Relaxed structures: CaAl2ZrO6

Hydrostatic pressure was applied to CaAl2ZrO6. The atoms and the lattice relaxed at each pressure.

CaAl2ZrO6 (R32), at 1.5 GPa, relaxed in PBEsol (VASP):
{"group": "R32", "cell": {"a": 5.197, "c": 12.478}, "sites": [["Al", "6c", 0, 0, 0.2521], ["Ca", "3a", 0, 0, 0], ["O", "9d", 0, 0.4286, 0], ["O", "9e", 0, 0.6056, 0.5], ["Zr", "3b", 0, 0, 0.5]]}

CaAl2ZrO6 (R32), at 3 GPa, relaxed in PBEsol (VASP):
{"group": "R32", "cell": {"a": 5.187, "c": 12.436}, "sites": [["Al", "6c", 0, 0, 0.252], ["Ca", "3a", 0, 0, 0], ["O", "9d", 0, 0.4286, 0], ["O", "9e", 0, 0.605, 0.5], ["Zr", "3b", 0, 0, 0.5]]}

CaAl2ZrO6 (R32), at 4.5 GPa, relaxed in PBEsol (VASP):
{"group": "R32", "cell": {"a": 5.176, "c": 12.398}, "sites": [["Al", "6c", 0, 0, 0.2519], ["Ca", "3a", 0, 0, 0], ["O", "9d", 0, 0.4287, 0], ["O", "9e", 0, 0.6045, 0.5], ["Zr", "3b", 0, 0, 0.5]]}
